Relaxed structures: Pb3Zn2S5

In Pb3Zn2S5, every S atom was replaced by Se or Te. Each began in the structure of Pb3Zn2S5, and the atoms and the lattice relaxed within its symmetry.

Pb3Zn2S5 (C2/m), relaxed in PBEsol:
{"group": "C2/m", "cell": {"a": 15.259, "b": 4.085, "c": 10.025, "beta": 129.09}, "sites": [["Pb", "2b", 0, 0.5, 0], ["Pb", "4i", 0.2032, 0.5, 0.8262], ["S", "2d", 0, 0.5, 0.5], ["S", "4i", 0.0455, 0, 0.8437], ["S", "4i", 0.2467, 0.5, 0.3045], ["Zn", "4i", 0.075, 0, 0.4429]]}

Pb3Zn2Se5 (C2/m), relaxed in r2SCAN:
{"group": "C2/m", "cell": {"a": 16.176, "b": 4.271, "c": 10.553, "beta": 129.44}, "sites": [["Pb", "2b", 0, 0.5, 0], ["Pb", "4i", 0.2073, 0.5, 0.8242], ["Se", "2d", 0, 0.5, 0.5], ["Se", "4i", 0.0473, 0, 0.849], ["Se", "4i", 0.2454, 0.5, 0.3088], ["Zn", "4i", 0.0722, 0, 0.4405]]}

Pb3Zn2Se5 (C2/m), held on the lattice of Pb3Zn2S5, relaxed in PBEsol:
{"group": "C2/m", "cell": {"a": 15.259, "b": 4.085, "c": 10.025, "beta": 129.09}, "sites": [["Pb", "2b", 0, 0.5, 0], ["Pb", "4i", 0.2141, 0.5, 0.8247], ["Se", "2d", 0, 0.5, 0.5], ["Se", "4i", 0.0551, 0, 0.8536], ["Se", "4i", 0.2319, 0.5, 0.3211], ["Zn", "4i", 0.0763, 0, 0.443]]}

Pb3Zn2Se5 (C2/m), held on the lattice of Pb3Zn2S5, relaxed in r2SCAN:
{"group": "C2/m", "cell": {"a": 15.51, "b": 4.128, "c": 10.154, "beta": 129.3}, "sites": [["Pb", "2b", 0, 0.5, 0], ["Pb", "4i", 0.2133, 0.5, 0.8249], ["Se", "2d", 0, 0.5, 0.5], ["Se", "4i", 0.0528, 0, 0.8527], ["Se", "4i", 0.2354, 0.5, 0.3182], ["Zn", "4i", 0.0754, 0, 0.4416]]}
